Relaxed structures: MgIn

In strained MgIn, one Mg atom in 16 was replaced by Li or Cd. All runs used one cell of 32 atoms, in which the atoms and the lattice normal to the strained plane relaxed.

MgIn (Cmmm), under -2% of biaxial strain in the (110) plane ({100} on the underlying cubic axes), relaxed in PBE (VASP):
{"group": "Cmmm", "cell": {"a": 4.516, "b": 4.725, "c": 4.343}, "sites": [["In", "2c", 0, 0.5, 0.5], ["Mg", "2a", 0, 0, 0]]}

Li substituting for Mg in MgIn (Cmmm), under -2% of biaxial strain in the (110) plane ({100} on the underlying cubic axes), 1 in 16, relaxed in PBE (VASP):
{"group": "Fmmm", "cell": {"a": 9.408, "b": 17.372, "c": 18.065}, "sites": [["In", "16k", 0.25, 0.1253, 0.25], ["In", "16m", 0, 0.1242, 0.1238], ["In", "16m", 0, 0.1247, 0.3751], ["In", "16o", 0.2467, 0.124, 0], ["Li", "4a", 0, 0, 0], ["Mg", "4b", 0, 0, 0.5], ["Mg", "8c", 0, 0.25, 0.25], ["Mg", "8h", 0, 0.2486, 0.5], ["Mg", "8i", 0, 0, 0.2502], ["Mg", "16j", 0.25, 0.25, 0.1248], ["Mg", "16n", 0.2479, 0, 0.1247]]}

Cd substituting for Mg in MgIn (Cmmm), under -2% of biaxial strain in the (110) plane ({100} on the underlying cubic axes), 1 in 16, relaxed in PBE (VASP):
{"group": "Fmmm", "cell": {"a": 9.469, "b": 17.372, "c": 18.065}, "sites": [["Cd", "4a", 0, 0, 0], ["In", "16k", 0.25, 0.1239, 0.25], ["In", "16m", 0, 0.1249, 0.3746], ["In", "16m", 0, 0.1261, 0.1254], ["In", "16o", 0.2477, 0.127, 0.5], ["Mg", "4b", 0, 0, 0.5], ["Mg", "8c", 0, 0.25, 0.25], ["Mg", "8h", 0, 0.2492, 0], ["Mg", "8i", 0, 0, 0.2502], ["Mg", "16j", 0.25, 0.25, 0.1258], ["Mg", "16n", 0.2481, 0, 0.1235]]}
